Relaxed structures: NbW3S4Se4

In a sheet of NbW3S4Se4, a fraction x of the S atoms was replaced by Te. Every composition used one cell of 12 atoms with 4 of these sites, and the atoms and the in-plane lattice relaxed.

A sheet of NbW3S4Se4, relaxed in r2SCAN (VASP):
12
Lattice="6.5974 0.0018 0 -3.2871 5.7202 0 0 0 16.4521" pbc="T T F"
Se 3.429 1.835 6.512
Se -1.491 4.681 6.538
S 0.18 1.839 6.735
S 1.805 4.649 6.735
W 1.801 0.879 8.219
Nb 5.101 0.868 8.23
W 0.168 3.721 8.232
W 3.446 3.722 8.219
S 3.425 1.837 9.716
S -1.491 4.681 9.691
Se 0.177 1.831 9.939
Se 1.811 4.656 9.939

A sheet of NbW3S4Se4, relaxed in PBEsol (GPAW):
12
Lattice="6.5002 0.0022 0 -3.2383 5.6361 0 0 0 16.4521" pbc="T T F"
Se 3.383 1.806 6.502
Se -1.468 4.612 6.528
S 0.174 1.811 6.716
S 1.779 4.585 6.716
W 1.775 0.866 8.221
Nb 5.026 0.855 8.229
W 0.166 3.667 8.231
W 3.396 3.668 8.221
S 3.376 1.809 9.735
S -1.469 4.613 9.71
Se 0.172 1.803 9.949
Se 1.785 4.59 9.949

A sheet of NbW3TeS3Se4, relaxed in r2SCAN (VASP):
12
Lattice="6.6854 -0.0084 0 -3.3398 5.7911 0 0 0 16.5395" pbc="T T F"
Te 1.823 4.707 6.404
Se 3.47 1.842 6.607
Se -1.519 4.744 6.636
S 0.182 1.852 6.831
W 1.825 0.897 8.31
Nb 5.165 0.909 8.316
W 0.119 3.742 8.31
W 3.53 3.736 8.299
S 3.463 1.851 9.799
S -1.518 4.747 9.772
Se 1.829 4.7 9.931
Se 0.183 1.849 10.024

A sheet of NbW3TeS3Se4, relaxed in PBEsol (GPAW):
12
Lattice="6.5733 -0.0084 0 -3.284 5.6947 0 0 0 16.5395" pbc="T T F"
Te 1.792 4.631 6.384
Se 3.414 1.811 6.594
Se -1.493 4.665 6.622
S 0.177 1.821 6.81
W 1.796 0.883 8.307
Nb 5.078 0.879 8.313
W 0.125 3.687 8.309
W 3.462 3.68 8.3
S 3.409 1.819 9.815
S -1.493 4.667 9.789
Se 0.177 1.818 10.029
Se 1.799 4.624 9.965

A sheet of NbW3Te2S2Se4, relaxed in r2SCAN (VASP):
12
Lattice="6.7715 -0.0082 0 -3.3825 5.8492 0 0 0 16.6039" pbc="T T F"
Te 1.843 4.75 6.401
Se -1.525 4.789 6.619
Se 3.502 1.862 6.705
S 0.186 1.874 6.81
W 1.786 0.87 8.312
Nb 5.284 0.912 8.303
W 0.114 3.762 8.291
W 3.597 3.837 8.298
S -1.525 4.792 9.764
Se 1.84 4.747 9.899
Se 0.176 1.874 10.018
Te 3.514 1.867 10.203

A sheet of NbW3Te2S2Se4, relaxed in PBEsol (GPAW):
12
Lattice="6.6279 -0.0115 0 -3.3138 5.7383 0 0 0 16.6039" pbc="T T F"
Te 1.803 4.661 6.382
Se -1.499 4.7 6.609
Se 3.431 1.823 6.657
S 0.179 1.835 6.791
W 1.766 0.856 8.307
Nb 5.15 0.883 8.3
W 0.124 3.701 8.298
W 3.504 3.749 8.301
S -1.496 4.698 9.787
Se 1.8 4.658 9.942
Se 0.169 1.839 10.025
Te 3.442 1.829 10.225

A sheet of NbW3Te3SSe4, relaxed in r2SCAN (VASP):
12
Lattice="6.8563 -0.0031 0 -3.4205 5.9431 0 0 0 16.6684" pbc="T T F"
Te 0.174 1.911 6.389
Se 3.57 1.916 6.697
Se -1.553 4.845 6.739
S 1.877 4.836 6.796
Nb 5.301 0.829 8.289
W 1.869 0.913 8.291
W 0.254 3.895 8.291
W 3.494 3.896 8.309
Se 0.178 1.91 9.884
Se 1.876 4.84 10.013
Te -1.551 4.85 10.129
Te 3.567 1.901 10.182

A sheet of NbW3Te3SSe4, relaxed in PBEsol (GPAW):
12
Lattice="6.7208 -0.0015 0 -3.3515 5.825 0 0 0 16.6684" pbc="T T F"
Te 0.167 1.872 6.375
Se 3.503 1.877 6.662
Se -1.522 4.748 6.727
S 1.84 4.745 6.768
Nb 5.202 0.823 8.295
W 1.829 0.912 8.294
W 0.258 3.805 8.297
W 3.416 3.808 8.304
Se 0.172 1.87 9.93
Se 1.84 4.75 10.034
Te -1.518 4.753 10.129
Te 3.501 1.862 10.199

A sheet of NbW3Te4Se4, relaxed in r2SCAN (VASP):
12
Lattice="6.9244 0.0046 0 -3.4478 6.005 0 0 0 16.7328" pbc="T T F"
Te 0.181 1.918 6.468
Te 1.904 4.897 6.468
Se 3.604 1.925 6.755
Se -1.563 4.915 6.824
Nb 5.344 0.919 8.365
W 1.898 0.954 8.372
W 0.199 3.895 8.36
W 3.596 3.889 8.372
Se 0.184 1.928 9.968
Se 1.897 4.889 9.968
Te -1.563 4.915 10.199
Te 3.603 1.926 10.278

A sheet of NbW3Te4Se4, relaxed in PBEsol (GPAW):
12
Lattice="6.7755 -0.0403 0 -3.4124 5.8535 0 0 0 16.7328" pbc="T T F"
Te 0.172 1.855 6.438
Te 1.841 4.739 6.438
Se 3.511 1.849 6.719
Se -1.556 4.779 6.792
W 1.84 0.914 8.36
Nb 5.212 0.864 8.375
W 0.171 3.781 8.373
W 3.488 3.763 8.36
Se 0.16 1.867 10.01
Se 1.824 4.744 10.01
Te -1.544 4.773 10.221
Te 3.515 1.846 10.301
